Relaxed structures: InAs

In InAs, one In atom in 16 was replaced by Ca or Sr. All runs used one cell of 32 atoms, in which the atoms and the lattice relaxed.

InAs (F-43m), relaxed in N12 (VASP):
{"group": "F-43m", "cell": {"a": 6.081}, "sites": [["As", "4c", 0.25, 0.25, 0.25], ["In", "4a", 0, 0, 0]]}

Ca substituting for In in InAs (F-43m), 1 in 16, relaxed in r2SCAN (VASP):
{"group": "I-43m", "cell": {"a": 12.279}, "sites": [["As", "8c", 0.1324, 0.1324, 0.8676], ["As", "24g", 0.1231, 0.1231, 0.3735], ["Ca", "2a", 0, 0, 0], ["In", "6b", 0, 0, 0.5], ["In", "24g", 0.0031, 0.2521, 0.7479]]}

Ca substituting for In in InAs (F-43m), 1 in 16, relaxed in PBEsol (GPAW):
{"group": "I-43m", "cell": {"a": 12.214}, "sites": [["As", "8c", 0.1323, 0.1323, 0.8677], ["As", "24g", 0.1231, 0.1231, 0.3733], ["Ca", "2a", 0, 0, 0], ["In", "6b", 0, 0, 0.5], ["In", "24g", 0.0031, 0.2522, 0.7478]]}

Ca substituting for In in InAs (F-43m), 1 in 16, relaxed in N12 (VASP):
{"group": "I-43m", "cell": {"a": 12.219}, "sites": [["As", "8c", 0.1318, 0.1318, 0.8682], ["As", "24g", 0.1232, 0.1232, 0.3734], ["Ca", "2a", 0, 0, 0], ["In", "6b", 0, 0, 0.5], ["In", "24g", 0.0033, 0.252, 0.748]]}

Sr substituting for In in InAs (F-43m), 1 in 16, relaxed in r2SCAN (VASP):
{"group": "I-43m", "cell": {"a": 12.321}, "sites": [["As", "8c", 0.138, 0.138, 0.862], ["As", "24g", 0.1224, 0.1224, 0.3732], ["In", "6b", 0, 0, 0.5], ["In", "24g", 0.0029, 0.2536, 0.7464], ["Sr", "2a", 0, 0, 0]]}

Sr substituting for In in InAs (F-43m), 1 in 16, relaxed in PBEsol (GPAW):
{"group": "I-43m", "cell": {"a": 12.255}, "sites": [["As", "8c", 0.1379, 0.1379, 0.8621], ["As", "24g", 0.1224, 0.1224, 0.3732], ["In", "6b", 0, 0, 0.5], ["In", "24g", 0.0027, 0.2537, 0.7463], ["Sr", "2a", 0, 0, 0]]}

Sr substituting for In in InAs (F-43m), 1 in 16, relaxed in N12 (VASP):
{"group": "I-43m", "cell": {"a": 12.263}, "sites": [["As", "8c", 0.1375, 0.1375, 0.8625], ["As", "24g", 0.1224, 0.1224, 0.3732], ["In", "6b", 0, 0, 0.5], ["In", "24g", 0.0029, 0.2534, 0.7466], ["Sr", "2a", 0, 0, 0]]}
